Relaxed structures: MgCdZnO3

Films of MgCdZnO3 with (11-20) faces were cut to different thicknesses. Each has the bulk's composition, and bare surfaces. The in-plane lattice was held at the bulk's, and all atoms relaxed.

The (11-20) surface of MgCdZnO3 (P3m1), 4.6 Å film, relaxed in PBEsol (VASP):
18
Lattice="7.7042 0 0 0 5.3675 0 0 0 16.0991" pbc="T T F"
O 6.522 1.948 6.227
Cd 5.107 3.638 6.409
O 3.469 2.354 6.509
Zn 0.253 3.016 6.515
O 1.345 4.489 6.593
Mg 2.525 0.699 6.669
Zn 0.235 0.086 8.05
Cd 5.311 1.224 8.05
O 1.268 1.722 8.05
Mg 2.569 3.384 8.05
O 6.325 4.494 8.05
O 3.636 5.11 8.05
Mg 2.525 0.699 9.43
O 1.345 4.489 9.506
O 3.469 2.354 9.591
Zn 0.253 3.016 9.584
Cd 5.107 3.638 9.69
O 6.522 1.948 9.872

The (11-20) surface of MgCdZnO3 (P3m1), 6.2 Å film, relaxed in PBEsol (VASP):
24
Lattice="7.7042 0 0 0 5.3675 0 0 0 17.6487" pbc="T T F"
Cd 5.124 3.613 6.297
O 6.603 1.75 6.357
O 3.535 2.335 6.498
O 1.369 4.502 6.557
Mg 2.558 0.691 6.736
Zn 0.18 3.058 6.841
Zn 0.023 0.383 7.402
O 6.457 4.359 7.79
Cd 5.164 1.307 8.025
O 1.333 1.714 7.988
Mg 2.527 3.402 7.991
O 3.647 5.091 8.085
O 3.647 2.408 9.564
Cd 5.164 3.991 9.624
Mg 2.527 0.718 9.658
O 1.333 4.398 9.66
O 6.457 1.675 9.859
Zn 0.023 3.067 10.247
Zn 0.18 0.374 10.808
Mg 2.558 3.375 10.913
O 1.369 1.818 11.092
O 3.535 5.019 11.151
O 6.603 4.434 11.291
Cd 5.124 0.929 11.352

The (11-20) surface of MgCdZnO3 (P3m1), 7.7 Å film, relaxed in PBEsol (VASP):
30
Lattice="7.7042 0 0 0 5.3675 0 0 0 19.1983" pbc="T T F"
O 6.658 1.706 6.325
Cd 5.078 3.699 6.319
O 3.502 2.367 6.473
Zn 0.171 3.082 6.62
O 1.332 4.527 6.571
Mg 2.5 0.717 6.703
Zn 7.668 0.384 7.63
O 6.507 4.225 7.827
Cd 5.107 1.42 7.963
Mg 2.53 3.427 8.026
O 3.676 5.11 7.997
O 1.359 1.71 8.058
Mg 2.426 0.684 9.599
O 6.615 1.427 9.599
O 3.685 2.431 9.599
Zn 0.209 2.816 9.599
Cd 5.161 4.152 9.599
O 1.437 4.257 9.599
O 1.359 1.71 11.14
Cd 5.107 1.42 11.235
Mg 2.53 3.427 11.172
O 3.676 5.11 11.201
O 6.507 4.225 11.371
Zn 7.668 0.384 11.568
Mg 2.5 0.717 12.496
Zn 0.171 3.082 12.578
O 1.332 4.527 12.627
O 3.502 2.367 12.725
O 6.658 1.706 12.873
Cd 5.078 3.699 12.879

The (11-20) surface of MgCdZnO3 (P3m1), 9.3 Å film, relaxed in PBEsol (VASP):
36
Lattice="7.7042 0 0 0 5.3675 0 0 0 20.7478" pbc="T T F"
Cd 4.837 4.089 6.315
O 6.771 1.438 6.373
O 3.485 2.463 6.47
Mg 2.382 0.824 6.726
Zn 0.12 2.981 6.671
O 1.289 4.504 6.659
Zn 7.639 0.235 7.748
O 6.422 3.979 7.766
Cd 5.156 1.658 7.857
Mg 2.482 3.497 8.047
O 3.664 5.244 7.95
O 1.338 1.769 8.146
Mg 2.583 0.775 9.62
O 6.679 0.977 9.59
O 3.763 2.549 9.574
O 1.443 4.313 9.649
Cd 5.205 4.404 9.585
Zn 0.227 2.61 9.787
Zn 0.227 5.294 10.96
O 1.443 1.63 11.098
Mg 2.583 3.458 11.128
Cd 5.205 1.72 11.163
O 6.679 3.66 11.157
O 3.763 5.232 11.174
O 1.338 4.453 12.602
Mg 2.482 0.814 12.701
O 3.664 2.561 12.798
Cd 5.156 4.342 12.891
O 6.422 1.295 12.982
Zn 7.639 2.918 12.999
Mg 2.382 3.507 14.022
Zn 0.12 0.297 14.077
O 1.289 1.82 14.089
O 3.485 5.146 14.278
Cd 4.837 1.405 14.432
O 6.771 4.122 14.374
